Relaxed structures: Fe6CoGe

One point defect at a time was put into Fe6CoGe: Co vacancy; Ge-on-Co antisite; B interstitial. The perfect cell has 32 atoms. Its lattice was held, and the atoms relaxed.

Fe6CoGe (R-3m), spin-polarized, relaxed in r2SCAN:
{"group": "R-3m", "cell": {"a": 4.052, "c": 19.951}, "sites": [["Co", "3a", 0, 0, 0], ["Fe", "6c", 0, 0, 0.1215], ["Fe", "6c", 0, 0, 0.2478], ["Fe", "6c", 0, 0, 0.3721], ["Ge", "3b", 0, 0, 0.5]]}

Fe6CoGe (R-3m), spin-polarized, relaxed in PBEsol:
{"group": "R-3m", "cell": {"a": 3.974, "c": 19.593}, "sites": [["Co", "3a", 0, 0, 0], ["Fe", "6c", 0, 0, 0.1229], ["Fe", "6c", 0, 0, 0.2499], ["Fe", "6c", 0, 0, 0.373], ["Ge", "3b", 0, 0, 0.5]]}

A neutral Co vacancy in Fe6CoGe (R-3m), 32-atom cell, spin-polarized, relaxed in r2SCAN:
{"group": "R-3m", "cell": {"a": 8.104, "c": 19.951}, "sites": [["Co", "9e", 0, 0.5, 0], ["Fe", "6c", 0, 0, 0.1164], ["Fe", "6c", 0, 0, 0.2473], ["Fe", "6c", 0, 0, 0.3709], ["Fe", "18h", 0.0024, 0.5012, 0.8787], ["Fe", "18h", 0.0039, 0.502, 0.2471], ["Fe", "18h", 0.0104, 0.5052, 0.6293], ["Ge", "3b", 0, 0, 0.5], ["Ge", "9d", 0, 0.5, 0.5]]}

A neutral Co vacancy in Fe6CoGe (R-3m), 32-atom cell, spin-polarized, relaxed in PBEsol:
{"group": "R-3m", "cell": {"a": 7.947, "c": 19.593}, "sites": [["Co", "9e", 0, 0.5, 0], ["Fe", "6c", 0, 0, 0.1165], ["Fe", "6c", 0, 0, 0.2493], ["Fe", "6c", 0, 0, 0.3718], ["Fe", "18h", 0.0024, 0.5012, 0.8775], ["Fe", "18h", 0.0041, 0.502, 0.249], ["Fe", "18h", 0.0113, 0.5056, 0.6284], ["Ge", "3b", 0, 0, 0.5], ["Ge", "9d", 0, 0.5, 0.5]]}

A neutral Ge-on-Co antisite in Fe6CoGe (R-3m), 32-atom cell, spin-polarized, relaxed in r2SCAN:
{"group": "R-3m", "cell": {"a": 8.104, "c": 19.951}, "sites": [["Co", "9e", 0, 0.5, 0], ["Fe", "6c", 0, 0, 0.1245], ["Fe", "6c", 0, 0, 0.2477], ["Fe", "6c", 0, 0, 0.3726], ["Fe", "18h", 0.0011, 0.5005, 0.1215], ["Fe", "18h", 0.003, 0.5015, 0.7516], ["Fe", "18h", 0.0072, 0.5036, 0.3728], ["Ge", "3a", 0, 0, 0], ["Ge", "3b", 0, 0, 0.5], ["Ge", "9d", 0, 0.5, 0.5]]}

A neutral Ge-on-Co antisite in Fe6CoGe (R-3m), 32-atom cell, spin-polarized, relaxed in PBEsol:
{"group": "R-3m", "cell": {"a": 7.947, "c": 19.593}, "sites": [["Co", "9e", 0, 0.5, 0], ["Fe", "6c", 0, 0, 0.1243], ["Fe", "6c", 0, 0, 0.2497], ["Fe", "6c", 0, 0, 0.3731], ["Fe", "18h", 0.0004, 0.5002, 0.2502], ["Fe", "18h", 0.0013, 0.5006, 0.1232], ["Fe", "18h", 0.0049, 0.5024, 0.3737], ["Ge", "3a", 0, 0, 0], ["Ge", "3b", 0, 0, 0.5], ["Ge", "9d", 0, 0.5, 0.5]]}

A neutral B interstitial in Fe6CoGe (R-3m), 32-atom cell, spin-polarized, relaxed in r2SCAN:
33
Lattice="-8.1045 0 0 4.0522 -7.0187 0 4.0522 -2.3396 6.6504" pbc="T T T"
B -0.968 -6.46 0.753
Fe -4.061 -4.674 0.751
Fe 0.013 -4.696 0.759
Fe -6.058 -1.173 0.759
Fe -1.928 -1.227 0.758
Fe 2.032 -5.88 1.67
Fe 0.051 -2.369 1.668
Fe -4.022 -2.329 1.67
Fe -2.239 -5.726 1.869
Fe 4.033 -7.05 2.436
Fe -0.003 -7.017 2.401
Fe -2.008 -3.477 2.436
Fe 2.061 -3.529 2.397
Ge -4.049 -4.681 3.325
Ge 0.011 -4.7 3.298
Ge -6.054 -1.169 3.298
Ge -2.022 -1.172 3.32
Fe 0.05 -2.368 4.122
Fe 2.053 -5.867 4.2
Fe -4.023 -2.354 4.2
Fe -2.02 -5.852 4.254
Fe 4.074 -7.064 4.948
Fe 0.032 -7.037 4.904
Fe 2.115 -3.561 4.883
Fe -1.976 -3.506 4.948
Fe 6.172 -8.189 5.828
Fe 0.048 -4.76 5.828
Fe 2.026 -8.188 5.853
Fe 4.092 -4.702 5.855
Co 0.324 -2.527 6.403
Co -2.002 -5.863 6.639
Co 2.056 -5.871 6.637
Co -4.018 -2.354 6.637

A neutral B interstitial in Fe6CoGe (R-3m), 32-atom cell, spin-polarized, relaxed in PBEsol:
33
Lattice="-7.9474 0 0 3.9737 -6.8826 0 3.9737 -2.2942 6.531" pbc="T T T"
B -0.948 -6.335 0.779
Fe -4.001 -4.573 0.756
Fe 0.016 -4.612 0.765
Fe -1.894 -1.201 0.762
Fe -5.932 -1.149 0.765
Fe 2.001 -5.763 1.595
Fe -3.943 -2.292 1.595
Fe 0.048 -2.322 1.592
Fe -2.231 -5.595 1.816
Fe 0.01 -6.889 2.392
Fe 3.946 -6.918 2.418
Fe 2.013 -3.457 2.373
Fe -1.97 -3.399 2.418
Ge 0.023 -4.611 3.234
Ge -5.93 -1.156 3.234
Ge 3.964 -4.583 3.276
Ge -1.982 -1.15 3.263
Fe 0.046 -2.32 4.009
Fe 2.017 -5.762 4.094
Fe -1.97 -5.745 4.15
Fe -3.936 -2.307 4.094
Fe 2.069 -3.489 4.834
Fe 0.042 -6.907 4.869
Fe 4.003 -6.92 4.89
Fe -1.94 -3.447 4.89
Fe 2.007 -8.041 5.738
Fe 6.052 -8.028 5.697
Fe 0.044 -4.668 5.697
Fe 4.016 -4.613 5.735
Co 0.307 -2.472 6.279
Co 2.013 -5.755 6.518
Co -1.966 -5.748 6.514
Co -3.944 -2.308 6.518
